Computed properties of RbScZnBr4Cl2 (C2)

This crystal was derived from RbScHgBr6 (P312) by replacing Hg by Zn, then replacing 33.3% of the Br by Cl in an ordered pattern.

How was it computed?
The geometry is from HSE06 (our DFT code, 420 eV cutoff) under symmetry constraints. Single-point runs followed with LDA+U (VASP; U = 7.5 eV on Zn d). Values from r2SCAN (our DFT code) follow a separate relaxation.

Computing times, on virtual CPUs of a shared Intel Xeon server
Method | k-points | One run
HSE06 (our DFT code) | 3×3×2 | 2.7 min on 1 CPU
r2SCAN (our DFT code) | 4×4×3 | 2.8 min on 1 CPU
LDA+U (VASP) | 4×4×3 | not given
B1WC (VASP) | 3×3×2 | not given
HSE06+BSE (VASP) | 4×4×3 | not given
One run is the wall time to compute the 9-atom cell from scratch, at fixed geometry with those k-points, plus any analysis of its bands, orbitals and charges, which differs between methods. Semilocal runs correct the energies, forces and stresses of HSE06 (our DFT code) for a coarse k-mesh, and a single run's time leaves them out. The time of a method with +BSE in its name includes its semilocal bands and screening, but not the run whose gap it borrows.

The formation energy's elemental references include the Br2 molecule. The HSE06 k-mesh is coarse, which can put its gap about 0.05 eV off.

Where are the atoms?
data_RbScZnBr4Cl2
_symmetry_space_group_name_H-M 'C2'
_symmetry_Int_Tables_number 5
_cell_length_a 6.709
_cell_length_b 11.735
_cell_length_c 7.626
_cell_angle_alpha 90
_cell_angle_beta 92.27
_cell_angle_gamma 90
loop_
_atom_site_label
_atom_site_fract_x
_atom_site_fract_y
_atom_site_fract_z
Sc1 0 0.3263 0.5
Cl1 0.1777 0.1853 0.3214
Br1 0.1168 0.4978 0.2985
Br2 0.1701 0.8108 0.296
Rb1 0 0.0222 0
Zn1 0 0.6636 0.5

Rb has 4 Br at 3.51 and 2 Cl at 3.30 Å; Sc has 4 Br at 2.66 to 2.67 and 2 Cl at 2.48 Å; Zn has 4 Br at 2.62 and 2 Cl at 2.52 Å.

What does the calculation predict?
Property | HSE06 | r2SCAN | LDA+U
Band gap (eV) | 4.38 | 3.48 | 2.94
Formation energy (eV/atom) | −1.768 | −1.868 | n/a
Volume per atom (Å³) | 33.33 | 32.66 | n/a

In HSE06 the gap is direct. Excitons were added by the Bethe-Salpeter equation (HSE06+BSE, in VASP), on PBEsol bands moved rigidly to the gap of HSE06. In tests, such excitons' binding energies lay up to 35% above those of published calculations. The ions are held still. In a polar crystal their screening weakens the real binding, at times severalfold if it is well under 1 eV. The equation's k-mesh and limited bands can put its refractive index 5% off, or 10% near the absorption edge. HSE06's gap is often 1 to 3 eV too narrow in a wide-gap crystal, and about 1 eV in a thin film, which puts the excitons too low by as much, and an index up to 15% too high. In HSE06+BSE, the lowest direct exciton's binding energy is 1.19 eV, the lowest bright exciton's energy is 3.19 eV and the mean refractive index at 589 nm is 2.00. The binding energy counts from the smallest direct gap, and that exciton is bright.

What is known of its stability?
At 0 K, HSE06 finds no imaginary vibration at the zone centre.